Relaxed structures: Ni2Ga2Ge

In Ni2Ga2Ge, a fraction x of the Ge atoms was replaced by Si. Every composition used one cell of 10 atoms with 2 of these sites, and the atoms and the lattice relaxed.

Ni2Ga2Ge (C2/m), relaxed in r2SCAN (our DFT code):
{"group": "C2/m", "cell": {"a": 6.955, "b": 4.01, "c": 4.906, "beta": 90.0}, "sites": [["Ga", "4i", 0.1665, 0.5, 0.6357], ["Ge", "2a", 0, 0, 0], ["Ni", "4i", 0.1667, 0.5, 0.1435]]}

Ni2Ga2Ge (C2/m), relaxed in PBEsol (our DFT code):
{"group": "C2/m", "cell": {"a": 6.953, "b": 4.008, "c": 4.894, "beta": 90.02}, "sites": [["Ga", "4i", 0.1665, 0.5, 0.6353], ["Ge", "2a", 0, 0, 0], ["Ni", "4i", 0.1668, 0.5, 0.1424]]}

Ni2Ga2Ge (C2/m), relaxed in SOGGA (VASP):
{"group": "C2/m", "cell": {"a": 6.923, "b": 3.991, "c": 4.88, "beta": 90.01}, "sites": [["Ga", "4i", 0.1665, 0.5, 0.6353], ["Ge", "2a", 0, 0, 0], ["Ni", "4i", 0.1667, 0.5, 0.1417]]}

Ni2Ga2Ge (C2/m), relaxed in HSE06 (our DFT code):
{"group": "C2/m", "cell": {"a": 6.951, "b": 4.009, "c": 4.909, "beta": 90.0}, "sites": [["Ga", "4i", 0.1666, 0.5, 0.363], ["Ge", "2a", 0, 0, 0], ["Ni", "4i", 0.1667, 0.5, 0.8566]]}

Ni2Ga2Ge (C2/m), relaxed in LDA (CP2K):
{"group": "C2/m", "cell": {"a": 6.891, "b": 3.972, "c": 4.837, "beta": 90.02}, "sites": [["Ga", "4i", 0.1665, 0.5, 0.6348], ["Ge", "2a", 0, 0, 0], ["Ni", "4i", 0.1668, 0.5, 0.1415]]}

Ni4Ga4SiGe (C2/m), relaxed in PBEsol (our DFT code):
{"group": "C2/m", "cell": {"a": 11.946, "b": 3.955, "c": 6.876, "beta": 125.07}, "sites": [["Ga", "4i", 0.1814, 0, 0.8513], ["Ga", "4i", 0.183, 0.5, 0.346], ["Ge", "2d", 0, 0.5, 0.5], ["Ni", "4i", 0.07, 0, 0.3956], ["Ni", "4i", 0.07, 0.5, 0.9093], ["Si", "2a", 0, 0, 0]]}

Ni4Ga4SiGe (C2/m), relaxed in SOGGA (VASP):
{"group": "C2/m", "cell": {"a": 11.91, "b": 3.941, "c": 6.849, "beta": 125.06}, "sites": [["Ga", "4i", 0.1813, 0, 0.8513], ["Ga", "4i", 0.1828, 0.5, 0.3459], ["Ge", "2d", 0, 0.5, 0.5], ["Ni", "4i", 0.0698, 0.5, 0.9086], ["Ni", "4i", 0.0699, 0, 0.3963], ["Si", "2a", 0, 0, 0]]}

Ni4Ga4SiGe (C2/m), relaxed in HSE06 (our DFT code):
{"group": "C2/m", "cell": {"a": 11.979, "b": 3.958, "c": 6.88, "beta": 125.03}, "sites": [["Ga", "4i", 0.1803, 0, 0.8503], ["Ga", "4i", 0.1819, 0.5, 0.3452], ["Ge", "2d", 0, 0.5, 0.5], ["Ni", "4i", 0.0703, 0, 0.396], ["Ni", "4i", 0.0708, 0.5, 0.9103], ["Si", "2a", 0, 0, 0]]}

Ni4Ga4SiGe (C2/m), relaxed in LDA (CP2K):
{"group": "C2/m", "cell": {"a": 11.827, "b": 3.921, "c": 6.817, "beta": 125.13}, "sites": [["Ga", "4i", 0.1816, 0, 0.8514], ["Ga", "4i", 0.1833, 0.5, 0.3464], ["Ge", "2d", 0, 0.5, 0.5], ["Ni", "4i", 0.0696, 0, 0.3954], ["Ni", "4i", 0.0697, 0.5, 0.909], ["Si", "2a", 0, 0, 0]]}

Ni2Ga2Si (C2/m), relaxed in r2SCAN (our DFT code):
{"group": "C2/m", "cell": {"a": 6.788, "b": 3.918, "c": 4.893, "beta": 90.01}, "sites": [["Ga", "4i", 0.1667, 0.5, 0.3621], ["Ni", "4i", 0.1667, 0.5, 0.8608], ["Si", "2a", 0, 0, 0]]}

Ni2Ga2Si (C2/m), relaxed in PBEsol (our DFT code):
{"group": "C2/m", "cell": {"a": 6.782, "b": 3.914, "c": 4.885, "beta": 90.02}, "sites": [["Ga", "4i", 0.1667, 0.5, 0.3632], ["Ni", "4i", 0.1667, 0.5, 0.8618], ["Si", "2a", 0, 0, 0]]}

Ni2Ga2Si (C2/m), relaxed in HSE06 (our DFT code):
{"group": "C2/m", "cell": {"a": 6.789, "b": 3.917, "c": 4.902, "beta": 90.01}, "sites": [["Ga", "4i", 0.1667, 0.5, 0.3611], ["Ni", "4i", 0.1666, 0.5, 0.861], ["Si", "2a", 0, 0, 0]]}
